Relaxed structures: Y2PdAu3Ga4

One point defect at a time was put into Y2PdAu3Ga4: Ga vacancy (site 3 of 3); Pd interstitial. The perfect cell has 30 atoms. Its lattice was held, and the atoms relaxed.

Y2PdAu3Ga4 (P-4m2), relaxed in r2SCAN+rVV10:
{"group": "P-4m2", "cell": {"a": 4.24, "c": 10.571}, "sites": [["Au", "1b", 0.5, 0.5, 0], ["Au", "2g", 0, 0.5, 0.3624], ["Ga", "1c", 0.5, 0.5, 0.5], ["Ga", "1d", 0, 0, 0.5], ["Ga", "2g", 0, 0.5, 0.13], ["Pd", "1a", 0, 0, 0], ["Y", "2g", 0, 0.5, 0.7523]]}

A neutral Ga vacancy (site 3 of 3) in Y2PdAu3Ga4 (P-4m2), 30-atom cell, relaxed in r2SCAN:
29
Lattice="-4.2611 -4.2611 0 -8.5223 4.2611 0 0 0 -10.5972" pbc="T T T"
Pd -4.385 -4.125 -10.56
Pd -8.565 -0.092 -10.591
Pd -4.08 -0.146 -10.571
Ga -6.296 0.202 -9.469
Ga -10.734 -0.113 -9.365
Ga -2.112 -0.027 -9.12
Y -8.436 -2.118 -8.058
Y -8.525 2.098 -8.01
Y -4.282 -2.095 -7.939
Au -6.402 0.043 -6.921
Au -10.593 -0.034 -6.834
Au -2.066 -0.053 -6.625
Ga -6.426 -2.058 -5.342
Ga -4.313 0.072 -5.321
Ga -8.461 0.124 -5.219
Ga -10.447 2.058 -5.173
Ga -6.471 2.099 -5.221
Ga -8.414 4.096 -5.196
Au -4.233 -2.146 -3.948
Au -8.526 -2.07 -3.768
Au -8.447 2.168 -3.279
Y -2.157 0.032 -2.7
Y -6.37 -0.079 -2.591
Y -10.588 0.055 -2.595
Ga -4.179 -2.135 -1.422
Ga -4.509 1.99 -1.211
Au -7.076 2.196 -0.537
Au -10.382 2.091 -0.122
Au -6.431 -2.11 -0.032

A neutral Ga vacancy (site 3 of 3) in Y2PdAu3Ga4 (P-4m2), 30-atom cell, relaxed in PBEsol:
29
Lattice="-4.2191 -4.2191 0 -8.4383 4.2191 0 0 0 -10.6036" pbc="T T T"
Pd -4.336 -4.061 -10.58
Pd -4.023 -0.168 -10.57
Ga -6.231 0.227 -9.488
Ga -10.631 -0.111 -9.363
Ga -2.073 -0.033 -9.116
Y -8.345 -2.096 -8.088
Y -4.24 -2.068 -7.964
Y -8.443 2.073 -8.016
Au -6.344 0.051 -6.948
Au -10.488 -0.037 -6.839
Au -2.039 -0.061 -6.633
Ga -6.375 -2.032 -5.354
Ga -4.277 0.08 -5.331
Ga -8.376 0.125 -5.209
Ga -10.328 2.033 -5.157
Ga -6.418 2.074 -5.208
Ga -8.328 4.038 -5.179
Au -4.194 -2.124 -3.96
Au -8.451 -2.052 -3.751
Au -8.368 2.154 -3.215
Y -2.143 0.044 -2.689
Y -6.317 -0.097 -2.58
Y -10.48 0.058 -2.589
Ga -4.132 -2.106 -1.453
Ga -4.485 1.944 -1.208
Au -7.032 2.181 -0.546
Au -10.246 2.077 -0.154
Au -6.368 -2.088 -0.035
Pd -8.483 -0.104 -0.007

A neutral Ga vacancy (site 3 of 3) in Y2PdAu3Ga4 (P-4m2), 30-atom cell, relaxed in r2SCAN+rVV10:
29
Lattice="-4.24 -4.24 0 -8.4801 4.24 0 0 0 -10.5712" pbc="T T T"
Pd -4.358 -4.102 -10.544
Pd -4.058 -0.152 -10.543
Ga -6.266 0.202 -9.443
Ga -10.679 -0.103 -9.335
Ga -2.095 -0.028 -9.097
Y -8.396 -2.108 -8.045
Y -8.482 2.088 -7.989
Y -4.26 -2.084 -7.92
Au -6.375 0.045 -6.906
Au -10.543 -0.034 -6.814
Au -2.055 -0.055 -6.611
Ga -6.401 -2.047 -5.332
Ga -4.295 0.075 -5.312
Ga -8.42 0.129 -5.199
Ga -10.389 2.048 -5.154
Ga -6.449 2.087 -5.2
Ga -8.375 4.064 -5.174
Au -4.214 -2.137 -3.948
Au -8.49 -2.059 -3.758
Au -8.411 2.159 -3.234
Y -2.15 0.038 -2.694
Y -6.34 -0.085 -2.586
Y -10.537 0.053 -2.591
Ga -4.156 -2.122 -1.432
Ga -4.484 1.972 -1.214
Au -7.031 2.187 -0.523
Au -10.317 2.085 -0.144
Au -6.396 -2.1 -0.033
Pd -8.524 -0.092 -0.007

A neutral Pd interstitial in Y2PdAu3Ga4 (P-4m2), 30-atom cell, relaxed in r2SCAN:
31
Lattice="-4.2611 -4.2611 0 -8.5223 4.2611 0 0 0 -10.5972" pbc="T T T"
Au -6.377 -2.201 -10.553
Pd -4.269 -0.158 -10.594
Pd -8.514 0.02 -10.594
Au -6.407 2.064 -10.553
Pd -8.522 4.192 -10.586
Ga -2.127 -0.115 -9.268
Ga -10.656 -0.022 -9.268
Ga -6.392 -0.069 -9.224
Y -4.261 2.062 -8.105
Y -4.253 -2.217 -7.978
Y -8.53 2.079 -7.978
Au -10.671 -0.069 -6.824
Au -6.392 -0.069 -6.789
Au -2.113 -0.069 -6.824
Ga -6.471 -2.213 -5.359
Ga -8.532 -0.247 -5.442
Ga -4.251 0.11 -5.442
Ga -10.653 2.062 -5.374
Ga -6.313 2.075 -5.359
Ga -8.522 4.192 -5.377
Au -4.301 -1.926 -4.022
Au -8.483 1.789 -4.022
Au -4.261 2.062 -3.73
Pd -8.522 4.192 -2.861
Y -6.392 -0.069 -2.601
Y -10.226 -0.083 -2.502
Y -2.557 -0.054 -2.502
Ga -4.333 -2.251 -1.45
Ga -8.45 2.113 -1.45
Ga -4.261 2.062 -1.226
Au -10.653 2.062 -0.13

A neutral Pd interstitial in Y2PdAu3Ga4 (P-4m2), 30-atom cell, relaxed in PBEsol:
31
Lattice="-4.2191 -4.2191 0 -8.4383 4.2191 0 0 0 -10.6036" pbc="T T T"
Pd -4.233 -0.156 -10.597
Pd -8.425 0.02 -10.597
Au -6.314 -2.182 -10.55
Au -6.343 2.046 -10.55
Ga -2.103 -0.124 -9.269
Ga -10.555 -0.012 -9.269
Ga -6.329 -0.068 -9.214
Y -4.219 2.042 -8.114
Y -4.211 -2.195 -7.99
Y -8.446 2.059 -7.99
Au -10.57 -0.068 -6.841
Au -6.329 -0.068 -6.795
Au -2.088 -0.069 -6.841
Ga -8.453 -0.252 -5.451
Ga -4.204 0.116 -5.451
Ga -6.403 -2.193 -5.363
Ga -10.548 2.042 -5.372
Ga -6.255 2.057 -5.363
Ga -8.438 4.151 -5.379
Au -4.26 -1.894 -4.012
Au -8.397 1.758 -4.012
Au -4.219 2.042 -3.723
Pd -8.438 4.151 -2.879
Y -6.329 -0.068 -2.592
Y -10.125 -0.086 -2.484
Y -2.533 -0.05 -2.484
Ga -4.3 -2.223 -1.463
Ga -8.358 2.087 -1.463
Ga -4.219 2.042 -1.232
Au -10.548 2.042 -0.143
Pd -8.438 4.151 -0.012

A neutral Pd interstitial in Y2PdAu3Ga4 (P-4m2), 30-atom cell, relaxed in r2SCAN+rVV10:
31
Lattice="-4.24 -4.24 0 -8.4801 4.24 0 0 0 -10.5712" pbc="T T T"
Pd -4.249 -0.154 -10.567
Pd -8.472 0.017 -10.567
Pd -8.48 4.172 -10.56
Au -6.347 -2.194 -10.526
Au -6.373 2.057 -10.526
Ga -6.36 -0.068 -9.2
Ga -2.117 -0.118 -9.24
Ga -10.603 -0.018 -9.24
Y -4.24 2.052 -8.082
Y -4.234 -2.205 -7.956
Y -8.487 2.068 -7.956
Au -10.619 -0.065 -6.806
Au -6.36 -0.068 -6.775
Au -2.101 -0.072 -6.806
Ga -8.489 -0.245 -5.43
Ga -4.231 0.108 -5.43
Ga -10.6 2.052 -5.352
Ga -8.48 4.172 -5.36
Ga -6.44 -2.202 -5.349
Ga -6.28 2.066 -5.349
Au -4.285 -1.919 -4.011
Au -8.435 1.782 -4.011
Au -4.24 2.052 -3.724
Pd -8.48 4.172 -2.848
Y -6.36 -0.068 -2.595
Y -10.176 -0.082 -2.503
Y -2.544 -0.055 -2.503
Ga -4.314 -2.235 -1.449
Ga -8.406 2.098 -1.449
Ga -4.24 2.052 -1.231
Au -10.6 2.052 -0.133
